CaAg3Pt2 (P6/mmm)

CaAg3Pt2 was modelled from SrCu5 (P6/mmm) by replacing Cu by Ag, then replacing Sr by Ca, then replacing 40% of the Ag by Pt in an ordered pattern.

The geometry is from PBEsol (Quantum ESPRESSO, 50 Ry cutoff) under symmetry constraints. Values from the machine-learned potential PET-OMat-S follow a separate relaxation.

Computing times, on virtual CPUs of a shared server
Method | k-points | One run
PBEsol (Quantum ESPRESSO) | 8×8×9 | 2.5 min on 4 CPUs
r2SCAN+rVV10 (VASP) | 8×8×9 | not given
PET-OMat-S | n/a | under 1 s on 1 CPU
One run is the wall time to compute the 6-atom cell from scratch, at fixed geometry with those k-points, plus any analysis of its bands, orbitals and charges, which differs between methods.

A machine-learned potential finds that this structure, once disturbed, distorts and gains at least 7 meV per atom. The density of states is a broadened average over interpolated bands, and can be 20% or more from the value at the Fermi level itself.

The crystal is hexagonal (P6/mmm). Its primitive cell in JSON:
{"lattice_angstrom": [[5.382, 0.0, 0.0], [-2.691, 4.6609, 0.0], [0.0, 0.0, 4.5306]], "species": ["Ag", "Ag", "Ag", "Pt", "Pt", "Ca"], "fractional": [[0.0, 0.5, 0.5], [0.5, 0.0, 0.5], [0.5, 0.5, 0.5], [0.3333, 0.6667, 0.0], [0.6667, 0.3333, 0.0], [0.0, 0.0, 0.0]]}

Method | Formation energy (eV/atom) | Volume per atom (Å³) | Bulk modulus (GPa) | Density of states within 0.4 eV of E_F (states/eV per atom)
PBEsol | −0.250 | 18.94 | n/a | 0.35
PET-OMat-S | −0.311 | 19.93 | 99 | n/a

It has no band gap in PBEsol.

At 0 K, PET-OMat-S finds it unstable, with imaginary vibration in a supercell of 48 atoms (down to 35i cm⁻¹).